Relaxed structures: In3As2Sb

In In3As2Sb, every Sb atom was replaced by N or P. Each began in the structure of In3As2Sb, and the atoms and the lattice relaxed within its symmetry.

In3As2N (I-4m2), relaxed in PBEsol (VASP):
{"group": "I-4m2", "cell": {"a": 4.061, "c": 16.931}, "sites": [["As", "4e", 0, 0, 0.1554], ["In", "2c", 0, 0.5, 0.25], ["In", "4f", 0, 0.5, 0.5604], ["N", "2b", 0, 0, 0.5]]}

In3As2N (I-4m2), relaxed in LDA (ABINIT):
{"group": "I-4m2", "cell": {"a": 4.017, "c": 16.75}, "sites": [["As", "4e", 0, 0, 0.1554], ["In", "2c", 0, 0.5, 0.25], ["In", "4f", 0, 0.5, 0.5604], ["N", "2b", 0, 0, 0.5]]}
